Orthorhombic InV3O8 from first principles

The starting structure is that of LiCr3O8 (Pmn21), with Cr replaced by V, and Li replaced by In.

VASP relaxed the atoms and the lattice in PBE+U, with PBE PAW potentials (O, V_pv, In_d), a 520 eV cutoff, Gaussian smearing of 0.05 eV, U = 3.25 eV on V d and 4×3×4 k-points along the computed cell's own vectors. r2SCAN was run once at that geometry, with no U, from the same starting spins. The spins are collinear and spin–orbit coupling is left out, so no moment has an orbital part. An atom's moment is the part within a sphere round it, so the atoms' moments needn't add up to the cell's. In a test, such moments on V to Ni lay typically 0.2 to 0.4 μB from measured ordered moments. In a test, a search of spin orders like the one below ended with antiparallel spins for three in four known antiferromagnets, and with parallel ones for seven in eight ferromagnets.

Computing times, on virtual CPUs of a shared server
Method | k-points | Work | Runs | Total CPU time
PBE+U (VASP) | 4×3×4 | 1 cell of 24 atoms, relaxed | 3 | 2.5 h
r2SCAN (VASP) | 4×3×4 | 1 cell of 24 atoms, fixed geometry | 1 | 80 min
A total includes any relaxation, mostly from another method's geometry, and further runs for band edges, spin states, other properties or references, whose cells and meshes can differ.

The PBE+U formation energy is against the pure elements, each relaxed by the same method but with no U on V. It includes the fitted corrections of Wang et al. (2021) that the Materials Project uses: −0.687 eV for each O and −1.700 eV for each V. In a test on known compounds, such values lay typically 0.05 eV per atom from measured enthalpies, and over 0.18 in one case of ten. It doesn't show whether the crystal is stable against other compounds.

The crystal is orthorhombic (Pnnm). Its 24-atom cell in POSCAR format:
InV3O8
1.0
5.7413 0 0
0 8.6331 0
0 0 6.549
O V In
16 6 2
Direct
0 0.4821 0.5575
0.5 0.5179 0.0575
0.5 0.9821 0.9425
0 0.0179 0.4425
0 0.4967 0.9751
0.5 0.5033 0.4751
0.5 0.9967 0.5249
0 0.0033 0.0249
0.7378 0.7214 0.7633
0.2622 0.7214 0.7633
0.2378 0.2786 0.2633
0.2378 0.2214 0.7367
0.7622 0.2786 0.2633
0.7622 0.2214 0.7367
0.7378 0.7786 0.2367
0.2622 0.7786 0.2367
0.5 0.3954 0.2608
0.5 0.1046 0.7392
0.5 0.75 0
0 0.25 0.5
0 0.6046 0.7608
0 0.8954 0.2392
0 0.25 0
0.5 0.75 0.5

Spin moments in μB, in the same order of atoms:
PBE+U: −0.02 −0.02 −0.02 −0.02 −0.01 −0.01 −0.01 −0.01 −0.01 −0.01 −0.01 −0.01 −0.01 −0.01 −0.01 −0.01 0.07 0.07 1.86 1.86 0.07 0.07 0.01 0.01
r2SCAN: −0.03 −0.03 −0.03 −0.03 −0.01 −0.01 −0.01 −0.01 −0.01 −0.01 −0.01 −0.01 −0.01 −0.01 −0.01 −0.01 0.10 0.10 1.78 1.78 0.10 0.10 0.01 0.01

Net spin moment of the 24-atom cell: PBE+U gives 4.00 μB, r2SCAN gives 4.00 μB
Formation energy: PBE+U gives −2.326 eV/atom
Volume: PBE+U gives 13.52 Å³ per atom

In PBE+U the state given has parallel spins, and a gap at the computed k-points. Its spins started with sizes of 3 μB on V. The crystal was first relaxed from a start with parallel spins, and one other pattern of signs was then tried at that geometry. The first state is the one given. The other had antiparallel spins that cancel, and lay within 1 meV per atom of V of it, above or below. So small a difference leaves the true order open. The relaxation kept the symmetry of the atoms and their starting spins. Any distortions of under 0.02 Å were then averaged out. The crystal started in the space group Pmn21 and ended in Pnnm.